Computed properties of Ru3Co4 (C2/m)

The starting structure is that of Co (Fm-3m), with 3/7 of the Co replaced by Ru in one ordered arrangement.

Method
Structure relaxed by LDA in the program Quantum ESPRESSO. Relaxed separately: the machine-learned potential PET-OMat-S.

Computing times, on virtual CPUs of a shared server
Method | k-points | One run
LDA (Quantum ESPRESSO) | 16×16×5 | 3.6 min on 16 CPUs
r2SCAN (VASP) | 16×16×5 | not given
PET-OMat-S | n/a | under 1 s on 1 CPU
One run is the wall time to compute the 7-atom cell from scratch, at fixed geometry with those k-points, plus any analysis of its bands, orbitals and charges, which differs between methods.

The density of states is a broadened average over interpolated bands, and can be 20% or more from the value at the Fermi level itself. The properties listed below are for a state with no moment on Co.

Properties
Property | LDA | PET-OMat-S
Formation energy (eV/atom) | 0.154 | 0.169
Volume per atom (Å³) | 11.22 | 12.01
Bulk modulus (GPa) | n/a | 177
Density of states at E_F (states/eV per atom) | 1.33 | n/a

It has no band gap in LDA, and the states at the Fermi level are mainly Co d and Ru d.

Stability
At 0 K, PET-OMat-S finds no imaginary vibration in a supercell of 28 atoms. In LDA it is unstable against its elements.

Structure
The crystal is monoclinic (C2/m). Its primitive cell in extended XYZ format, in Å:
7
Lattice="4.1396 -1.268 0.0139 4.1396 1.268 0.0139 -0.7277 0 7.4758" pbc="T T T"
Co 1.887 0 4.788
Co 5.665 0 2.716
Co 1.15 0 0.585
Co 6.401 0 6.918
Ru 4.165 0 5.973
Ru -0.364 0 3.738
Ru 3.386 0 1.531